Relaxed structures: Ru2Co5Cu5

The amount of Ni in Ru2Co5Cu5 was varied, by putting it in place of one Cu atom (site 3 of 5) in cells of 36 and 12 atoms. In each cell the atoms and the lattice relaxed.

Ru2Co5Cu5 (P3m1), spin-polarized, relaxed in PBEsol:
{"group": "P3m1", "cell": {"a": 2.543, "c": 24.422}, "sites": [["Co", "1b", "1/3", "2/3", 0.2875], ["Co", "1b", "1/3", "2/3", 0.7947], ["Co", "1b", "1/3", "2/3", 0.9623], ["Co", "1c", "2/3", "1/3", 0.04], ["Co", "1c", "2/3", "1/3", 0.2098], ["Cu", "1b", "1/3", "2/3", 0.4552], ["Cu", "1b", "1/3", "2/3", 0.6232], ["Cu", "1c", "2/3", "1/3", 0.3711], ["Cu", "1c", "2/3", "1/3", 0.5392], ["Cu", "1c", "2/3", "1/3", 0.8784], ["Ru", "1b", "1/3", "2/3", 0.1249], ["Ru", "1c", "2/3", "1/3", 0.7137]]}

Ni substituting for Cu (site 3 of 5) in Ru2Co5Cu5 (P3m1), 6.67% Ni, spin-polarized, relaxed in PBEsol:
{"group": "P31m", "cell": {"a": 4.402, "c": 24.412}, "sites": [["Co", "1a", 0, 0, 0.0399], ["Co", "1a", 0, 0, 0.21], ["Co", "2b", "1/3", "2/3", 0.0399], ["Co", "2b", "1/3", "2/3", 0.21], ["Co", "3c", 0, 0.6665, 0.9622], ["Co", "3c", 0, 0.6668, 0.7944], ["Co", "3c", 0, 0.667, 0.2877], ["Cu", "1a", 0, 0, 0.3717], ["Cu", "1a", 0, 0, 0.8782], ["Cu", "2b", "1/3", "2/3", 0.3715], ["Cu", "2b", "1/3", "2/3", 0.5392], ["Cu", "2b", "1/3", "2/3", 0.8781], ["Cu", "3c", 0, 0.6682, 0.6227], ["Cu", "3c", 0, 0.6685, 0.4558], ["Ni", "1a", 0, 0, 0.5391], ["Ru", "1a", 0, 0, 0.7133], ["Ru", "2b", "1/3", "2/3", 0.7133], ["Ru", "3c", 0, 0.6667, 0.125]]}

Ni substituting for Cu (site 3 of 5) in Ru2Co5Cu5 (P3m1), 6.67% Ni, spin-polarized, relaxed in r2SCAN (doubtful):
{"group": "P31m", "cell": {"a": 4.427, "c": 24.747}, "sites": [["Co", "1a", 0, 0, 0.0394], ["Co", "1a", 0, 0, 0.2121], ["Co", "2b", "1/3", "2/3", 0.0393], ["Co", "2b", "1/3", "2/3", 0.2121], ["Co", "3c", 0, 0.6669, 0.9623], ["Co", "3c", 0, 0.667, 0.7939], ["Co", "3c", 0, 0.667, 0.2891], ["Cu", "1a", 0, 0, 0.3731], ["Cu", "1a", 0, 0, 0.878], ["Cu", "2b", "1/3", "2/3", 0.3729], ["Cu", "2b", "1/3", "2/3", 0.5386], ["Cu", "2b", "1/3", "2/3", 0.878], ["Cu", "3c", 0, 0.6685, 0.4562], ["Cu", "3c", 0, 0.6689, 0.621], ["Ni", "1a", 0, 0, 0.5384], ["Ru", "1a", 0, 0, 0.7108], ["Ru", "2b", "1/3", "2/3", 0.7108], ["Ru", "3c", 0, 0.6666, 0.1258]]}

Ni substituting for Cu (site 3 of 5) in Ru2Co5Cu5 (P3m1), 20% Ni, spin-polarized, relaxed in PBEsol:
12
Lattice="2.5365 0 0 -1.2682 2.1966 0 0 0 24.3873" pbc="T T T"
Co 1.268 0.732 0.975
Ru 0 1.464 3.051
Co 1.268 0.732 5.128
Co 0 1.464 7.029
Cu 1.268 0.732 9.08
Cu 0 1.464 11.141
Ni 1.268 0.732 13.149
Cu 0 1.464 15.161
Ru 1.268 0.732 17.38
Co 0 1.464 19.36
Cu 1.268 0.732 21.408
Co 0 1.464 23.462

Ni substituting for Cu (site 3 of 5) in Ru2Co5Cu5 (P3m1), 20% Ni, spin-polarized, relaxed in r2SCAN (doubtful):
12
Lattice="2.551 0 0 -1.2755 2.2093 0 0 0 24.7485" pbc="T T T"
Co 1.276 0.736 0.973
Ru 0 1.473 3.116
Co 1.276 0.736 5.257
Co 0 1.473 7.165
Cu 1.276 0.736 9.245
Cu 0 1.473 11.313
Ni 1.276 0.736 13.329
Cu 0 1.473 15.348
Ru 1.276 0.736 17.575
Co 0 1.473 19.636
Cu 1.276 0.736 21.722
Co 0 1.473 23.811
